Relaxed structures: Ni3GeS2Se2

In Ni3GeS2Se2, one Ni atom in 12 (site 2 of 2) was replaced by Cu or Au. All runs used one cell of 32 atoms, in which the atoms and the lattice relaxed.

Ni3GeS2Se2 (C2), relaxed in r2SCAN:
{"group": "C2", "cell": {"a": 11.774, "b": 5.221, "c": 5.238, "beta": 116.17}, "sites": [["Ge", "2b", 0, 0.4653, 0.5], ["Ni", "2a", 0, 0.0015, 0], ["Ni", "4c", 0.2493, 0.473, 0.2193], ["S", "4c", 0.1281, 0.2165, 0.8857], ["Se", "4c", 0.1337, 0.7417, 0.3694]]}

Ni3GeS2Se2 (C2), relaxed in PBEsol:
{"group": "C2", "cell": {"a": 11.73, "b": 5.181, "c": 5.215, "beta": 116.34}, "sites": [["Ge", "2b", 0, 0.4655, 0.5], ["Ni", "2a", 0, 0.0038, 0], ["Ni", "4c", 0.249, 0.4724, 0.2195], ["S", "4c", 0.1297, 0.2129, 0.8892], ["Se", "4c", 0.1348, 0.7446, 0.3675]]}

Cu substituting for Ni (site 2 of 2) in Ni3GeS2Se2 (C2), 1 in 12, relaxed in r2SCAN:
32
Lattice="-2.3306 5.2418 4.7107 2.3351 5.2435 -4.7103 -9.4377 5.2383 -4.7259" pbc="T T T"
Se -6.391 9.121 -7.696
Ge -8.259 12.928 -7.083
Ni -5.983 10.339 -5.764
S -7.636 6.374 -5.254
S -7.659 11.622 -5.26
Ni -3.55 7.881 -4.737
Ni -9.435 10.509 -4.72
S 0.624 6.416 -4.186
S -5.332 9 -4.194
Cu -1.124 5.1 -3.679
Ni -7.016 7.728 -3.68
Ni -7.012 12.955 -3.681
Se -2.905 6.527 -2.968
Se -8.722 9.137 -2.98
Ge -4.735 5.064 -2.366
Ge -4.715 10.292 -2.374
Ge -10.595 12.914 -2.357
Se -6.615 6.501 -1.753
Se -0.682 3.85 -1.696
Se -0.705 9.129 -1.739
Se -6.589 11.743 -1.749
Ni -2.454 2.493 -1.04
Ni -2.392 7.707 -1.037
Ni -8.295 10.333 -1.046
S -4.126 8.962 -0.597
S -4.118 3.774 -0.541
Ni -5.901 7.852 -0.004
Ni -11.733 10.474 -0.026
S -1.777 6.381 0.548
S -7.663 8.988 0.53
Ni -3.465 5.104 1.04
Se -5.178 6.512 1.742

Cu substituting for Ni (site 2 of 2) in Ni3GeS2Se2 (C2), 1 in 12, relaxed in PBEsol:
32
Lattice="-2.3289 5.2044 4.6902 2.3344 5.2052 -4.6883 -9.3815 5.199 -4.6786" pbc="T T T"
Se -6.325 9.069 -7.647
Ge -8.202 12.834 -7.021
Ni -5.932 10.259 -5.719
S -7.578 6.309 -5.191
S -7.596 11.516 -5.196
Ni -3.526 7.837 -4.699
Ni -9.38 10.447 -4.671
S 0.619 6.355 -4.183
S -5.31 8.916 -4.171
Cu -1.112 5.062 -3.657
Ni -6.979 7.667 -3.642
Ni -6.975 12.856 -3.641
Se -2.865 6.494 -2.954
Se -8.656 9.085 -2.956
Ge -4.706 5.021 -2.344
Ge -4.687 10.221 -2.348
Ge -10.537 12.82 -2.321
Se -0.691 3.841 -1.675
Se -6.592 6.467 -1.72
Se -0.714 9.077 -1.717
Se -6.572 11.673 -1.711
Ni -2.43 2.473 -1.035
Ni -2.375 7.649 -1.028
Ni -8.249 10.254 -1.024
S -4.093 8.877 -0.565
S -4.084 3.726 -0.51
Ni -5.87 7.806 0.008
Ni -11.678 10.411 0.001
S -1.784 6.317 0.534
S -7.638 8.901 0.525
Ni -3.456 5.063 1.046
Se -5.138 6.479 1.735

Au substituting for Ni (site 2 of 2) in Ni3GeS2Se2 (C2), 1 in 12, relaxed in r2SCAN:
32
Lattice="-2.3134 5.2545 4.7209 2.3525 5.2657 -4.7138 -9.5062 5.2212 -4.7723" pbc="T T T"
Se -6.444 9.103 -7.718
Ge -8.256 13.012 -7.053
Ni -6.052 10.35 -5.8
S -7.676 6.369 -5.287
S -7.712 11.647 -5.262
Ni -9.493 10.513 -4.75
Ni -3.566 7.895 -4.744
S -5.377 8.999 -4.25
S 0.831 6.588 -4.191
Au -0.964 5.073 -4.016
Ni -7.063 7.733 -3.719
Ni -7.018 12.977 -3.681
Se -2.927 6.577 -2.959
Se -8.74 9.176 -2.995
Ge -4.76 5.081 -2.369
Ge -4.755 10.278 -2.427
Ge -10.647 12.91 -2.379
Se -6.699 6.469 -1.803
Se -0.675 3.851 -1.652
Se -0.674 9.173 -1.74
Se -6.588 11.76 -1.748
Ni -8.305 10.365 -1.056
Ni -2.458 2.497 -1.038
Ni -2.408 7.767 -1.033
S -4.307 8.773 -0.722
S -4.148 3.784 -0.543
Ni -6.05 7.748 0.017
Ni -11.733 10.45 -0.044
S -7.709 9.023 0.54
S -1.774 6.413 0.558
Ni -3.465 5.124 1.032
Se -5.201 6.489 1.764

Au substituting for Ni (site 2 of 2) in Ni3GeS2Se2 (C2), 1 in 12, relaxed in PBEsol:
32
Lattice="-2.3049 5.2113 4.6794 2.3464 5.2358 -4.686 -9.4659 5.1888 -4.7393" pbc="T T T"
Se -6.387 9.061 -7.68
Ge -8.219 12.928 -7.007
Ni -6.016 10.283 -5.766
S -7.636 6.315 -5.24
S -7.668 11.549 -5.214
Ni -3.543 7.862 -4.711
Ni -9.453 10.454 -4.724
S 0.818 6.532 -4.19
S -5.359 8.923 -4.242
Au -0.971 5.023 -3.981
Ni -7.034 7.683 -3.703
Ni -6.98 12.881 -3.664
Se -2.873 6.556 -2.951
Se -8.69 9.124 -2.998
Ge -4.73 5.048 -2.364
Ge -4.734 10.212 -2.414
Ge -10.595 12.822 -2.381
Se -6.685 6.434 -1.8
Se -0.689 9.131 -1.73
Se -6.576 11.695 -1.731
Se -0.688 3.842 -1.641
Ni -8.269 10.291 -1.066
Ni -2.444 2.487 -1.035
Ni -2.401 7.739 -1.024
S -4.307 8.679 -0.712
S -4.12 3.747 -0.525
Ni -11.683 10.383 -0.052
Ni -6.038 7.673 0.021
S -1.777 6.356 0.52
S -7.69 8.943 0.501
Ni -3.447 5.087 1.022
Se -5.158 6.449 1.748
